Tetragonal C5H12S4 from first principles

C5H12S4 was built from C5H12O4 (I-4) by replacing O by S.

How was it computed?
Structure relaxed by r2SCAN+rVV10 in our DFT code. Also run on that structure: the hybrid HSE06 (our DFT code). Relaxed separately: rVV10 (our DFT code).

Computing times, on virtual CPUs of a shared AMD EPYC server
Method | k-points | One run
r2SCAN+rVV10 (our DFT code) | 4×4×4 | 39 s on 1 CPU
r2SCAN+rVV10 (VASP) | 4×4×4 | not given
rVV10 (our DFT code) | 4×4×4 | 24 s on 1 CPU
SCAN (VASP) | 4×4×4 | not given
v2-sregTM (VASP) | 4×4×4 | not given
DD-RSH-CAM (VASP) | 3×3×3 | not given
HSE06 (our DFT code) | 3×3×3 | 68 s on 1 CPU
One run is the wall time to compute the 21-atom cell from scratch, at fixed geometry with those k-points, plus any analysis of its bands, orbitals and charges, which differs between methods. One run of DD-RSH-CAM (VASP) leaves out the run for its permittivity. Semilocal runs correct the energies, forces and stresses of HSE06 (our DFT code) for a coarse k-mesh, and a single run's time leaves them out.

The cell's proportions changed by 23% as it relaxed. The formation energy's elemental references include diamond-cubic C and the S8 molecule. The HSE06 k-mesh is coarse, which can put its gap about 0.05 eV off.

Where are the atoms?
The crystal is tetragonal (I-4). Its primitive cell in extended XYZ format, in Å:
21
Lattice="-3.78 3.78 4.147 3.78 -3.78 4.147 3.78 3.78 -4.147" pbc="T T T"
H 1.821 1.25 3.941
H 5.03 1.959 0.206
H 1.959 2.53 -0.206
H -1.25 1.821 4.353
H 6.087 0.17 1.582
H 3.95 -2.307 2.565
H 1.473 -0.17 1.582
H 3.61 2.307 2.565
H 3.161 2.408 -2.585
H 2.408 4.399 2.585
H 0.619 1.372 1.562
H 1.372 -0.619 6.732
C 6.497 -0.603 0.928
C 3.177 -2.717 3.219
C 1.063 0.603 0.928
C 4.383 2.717 3.219
C 0 0 0
S 1.275 2.449 4.23
S 2.449 -1.275 4.064
S 2.505 1.331 0.083
S 1.331 5.055 -0.083

What is known of its stability?
At 0 K, rVV10 finds almost no stiffness against one strain.

What does the calculation predict?
Method | Band gap (eV) | Formation energy (eV/atom) | Volume per atom (Å³) | Harmonic-mean electron mass (m_e)
r2SCAN+rVV10 | 4.59 | −0.138 | 11.29 | 1.748
HSE06 | 5.58 | n/a | n/a | n/a
rVV10 | 4.00 | −0.148 | 11.14 | n/a

In r2SCAN+rVV10 the gap is nearly direct; the valence edge is mainly S p. The hybrid DD-RSH-CAM in the program VASP disagrees on the band gap, giving 7.37 eV.